Relaxed structures: Sr5Mg4Zn

In Sr5Mg4Zn, one Zn atom in 4 was replaced by Al, Ga or Hg. All runs used one cell of 40 atoms, in which the atoms and the lattice relaxed.

Sr5Mg4Zn (P4/mmm), relaxed in r2SCAN:
{"group": "P4/mmm", "cell": {"a": 4.043, "c": 21.496}, "sites": [["Mg", "2h", 0.5, 0.5, 0.103], ["Mg", "2h", 0.5, 0.5, 0.308], ["Sr", "1a", 0, 0, 0], ["Sr", "2g", 0, 0, 0.2057], ["Sr", "2g", 0, 0, 0.4129], ["Zn", "1d", 0.5, 0.5, 0.5]]}

Sr5Mg4Zn (P4/mmm), relaxed in PBEsol:
{"group": "P4/mmm", "cell": {"a": 3.985, "c": 21.092}, "sites": [["Mg", "2h", 0.5, 0.5, 0.1031], ["Mg", "2h", 0.5, 0.5, 0.3083], ["Sr", "1a", 0, 0, 0], ["Sr", "2g", 0, 0, 0.2059], ["Sr", "2g", 0, 0, 0.4129], ["Zn", "1d", 0.5, 0.5, 0.5]]}

Al substituting for Zn in Sr5Mg4Zn (P4/mmm), 1 in 4, relaxed in r2SCAN:
{"group": "I4/mmm", "cell": {"a": 8.147, "c": 42.536}, "sites": [["Al", "2b", 0, 0, 0.5], ["Mg", "4e", 0, 0, 0.0961], ["Mg", "4e", 0, 0, 0.1985], ["Mg", "4e", 0, 0, 0.3012], ["Mg", "4e", 0, 0, 0.4051], ["Mg", "8g", 0, 0.5, 0.096], ["Mg", "8g", 0, 0.5, 0.1983], ["Sr", "8f", 0.25, 0.25, 0.25], ["Sr", "16m", 0.2494, 0.2494, 0.0437], ["Sr", "16m", 0.2497, 0.2497, 0.353], ["Zn", "2a", 0, 0, 0], ["Zn", "4c", 0, 0.5, 0]]}

Al substituting for Zn in Sr5Mg4Zn (P4/mmm), 1 in 4, relaxed in PBEsol:
{"group": "I4/mmm", "cell": {"a": 8.016, "c": 41.885}, "sites": [["Al", "2b", 0, 0, 0.5], ["Mg", "4e", 0, 0, 0.0961], ["Mg", "4e", 0, 0, 0.1984], ["Mg", "4e", 0, 0, 0.3013], ["Mg", "4e", 0, 0, 0.4053], ["Mg", "8g", 0, 0.5, 0.0959], ["Mg", "8g", 0, 0.5, 0.1983], ["Sr", "8f", 0.25, 0.25, 0.25], ["Sr", "16m", 0.2492, 0.2492, 0.0437], ["Sr", "16m", 0.2495, 0.2495, 0.3531], ["Zn", "2a", 0, 0, 0], ["Zn", "4c", 0, 0.5, 0]]}

Ga substituting for Zn in Sr5Mg4Zn (P4/mmm), 1 in 4, relaxed in r2SCAN:
{"group": "I4/mmm", "cell": {"a": 8.114, "c": 42.713}, "sites": [["Ga", "2b", 0, 0, 0.5], ["Mg", "4e", 0, 0, 0.0953], ["Mg", "4e", 0, 0, 0.1986], ["Mg", "4e", 0, 0, 0.3015], ["Mg", "4e", 0, 0, 0.4042], ["Mg", "8g", 0, 0.5, 0.0957], ["Mg", "8g", 0, 0.5, 0.1983], ["Sr", "8f", 0.25, 0.25, 0.25], ["Sr", "16m", 0.2479, 0.2479, 0.4568], ["Sr", "16m", 0.2498, 0.2498, 0.1468], ["Zn", "2a", 0, 0, 0], ["Zn", "4c", 0, 0.5, 0]]}

Ga substituting for Zn in Sr5Mg4Zn (P4/mmm), 1 in 4, relaxed in PBEsol:
{"group": "I4/mmm", "cell": {"a": 7.99, "c": 42.009}, "sites": [["Ga", "2b", 0, 0, 0.5], ["Mg", "4e", 0, 0, 0.0953], ["Mg", "4e", 0, 0, 0.1985], ["Mg", "4e", 0, 0, 0.3015], ["Mg", "4e", 0, 0, 0.4044], ["Mg", "8g", 0, 0.5, 0.0956], ["Mg", "8g", 0, 0.5, 0.1983], ["Sr", "8f", 0.25, 0.25, 0.25], ["Sr", "16m", 0.2483, 0.2483, 0.4567], ["Sr", "16m", 0.2499, 0.2499, 0.1468], ["Zn", "2a", 0, 0, 0], ["Zn", "4c", 0, 0.5, 0]]}

Hg substituting for Zn in Sr5Mg4Zn (P4/mmm), 1 in 4, relaxed in r2SCAN:
{"group": "I4/mmm", "cell": {"a": 8.099, "c": 42.992}, "sites": [["Hg", "2b", 0, 0, 0.5], ["Mg", "4e", 0, 0, 0.0963], ["Mg", "4e", 0, 0, 0.1986], ["Mg", "4e", 0, 0, 0.3014], ["Mg", "4e", 0, 0, 0.4037], ["Mg", "8g", 0, 0.5, 0.0962], ["Mg", "8g", 0, 0.5, 0.1986], ["Sr", "8f", 0.25, 0.25, 0.25], ["Sr", "16m", 0.2492, 0.2492, 0.0438], ["Sr", "16m", 0.25, 0.25, 0.3527], ["Zn", "2a", 0, 0, 0], ["Zn", "4c", 0, 0.5, 0]]}

Hg substituting for Zn in Sr5Mg4Zn (P4/mmm), 1 in 4, relaxed in PBEsol:
{"group": "I4/mmm", "cell": {"a": 7.985, "c": 42.171}, "sites": [["Hg", "2b", 0, 0, 0.5], ["Mg", "4e", 0, 0, 0.0963], ["Mg", "4e", 0, 0, 0.1985], ["Mg", "4e", 0, 0, 0.3014], ["Mg", "4e", 0, 0, 0.4039], ["Mg", "8g", 0, 0.5, 0.0961], ["Mg", "8g", 0, 0.5, 0.1985], ["Sr", "8f", 0.25, 0.25, 0.25], ["Sr", "16m", 0.249, 0.249, 0.0438], ["Sr", "16m", 0.2499, 0.2499, 0.3528], ["Zn", "2a", 0, 0, 0], ["Zn", "4c", 0, 0.5, 0]]}
